Monoclinic Ag5F3Br2 from first principles

The starting structure is a calculated one from the Alexandria database (agm005592220).

Our DFT code relaxed the cell in PBEsol, with our DFT code's soft PAW datasets, plane waves to 420 eV, Gaussian smearing of 0.02 eV. That geometry also served for the hybrid HSE06 (VASP) and the hybrid HSEsol+SOC (our DFT code). A copy was also relaxed with the machine-learned potential SevenNet-l3i5.

Computing times, on virtual CPUs of a shared Intel Xeon server
Method | k-points | One run
PBEsol (our DFT code) | 7×7×7 | 2 min on 2 CPUs
r2SCAN (our DFT code) | 7×7×7 | 2.1 min on 2 CPUs
HSE06 (VASP) | 4×4×4 | not given
HSEsol+SOC (our DFT code) | 4×4×4 | 6.8 min on 8 CPUs
SevenNet-l3i5 | n/a | 1 s on 1 CPU
One run is the wall time to compute the 10-atom cell from scratch, at fixed geometry with those k-points, plus any analysis of its bands, orbitals and charges, which differs between methods. Semilocal runs correct the energies, forces and stresses of HSEsol+SOC (our DFT code) for a coarse k-mesh, and a single run's time leaves them out.

The formation energy's elemental references include the Br2 molecule. HSEsol is HSE06's screened hybrid on PBEsol in place of PBE.

Property | Method and value
Band gap (eV) | PBEsol gives 0.00, HSE06 gives 1.36, HSEsol+SOC gives 1.19
Formation energy (eV/atom) | PBEsol gives −0.689, SevenNet-l3i5 gives −0.777
Volume per atom (Å³) | PBEsol gives 17.47, SevenNet-l3i5 gives 19.26
Bulk modulus (GPa) | PBEsol gives 52, SevenNet-l3i5 gives 47
Shear modulus (GPa) | PBEsol gives 5, SevenNet-l3i5 gives 5
Debye temperature from elasticity (K) | PBEsol gives 104, SevenNet-l3i5 gives 110
Highest TO phonon at Γ (cm⁻¹) | PBEsol gives 243, SevenNet-l3i5 gives 230

It has no band gap in PBEsol.

At 0 K, PBEsol finds no imaginary vibration at the zone centre, though SevenNet-l3i5 finds a vibration that is very soft or unstable.

The crystal is monoclinic, C2/m (No. 12), with a = 12.564 Å, b = 3.982 Å, c = 8.537 Å, β = 125.1°. Its sites are F 2d (0, 1/2, 1/2), 4i (0.1237, 0, 0.844); Br 4i (0.6570, 0, 0.263); Ag 2a (0, 0, 0), 4i (0.0884, 0, 0.439), 4i (0.2858, 0, 0.195).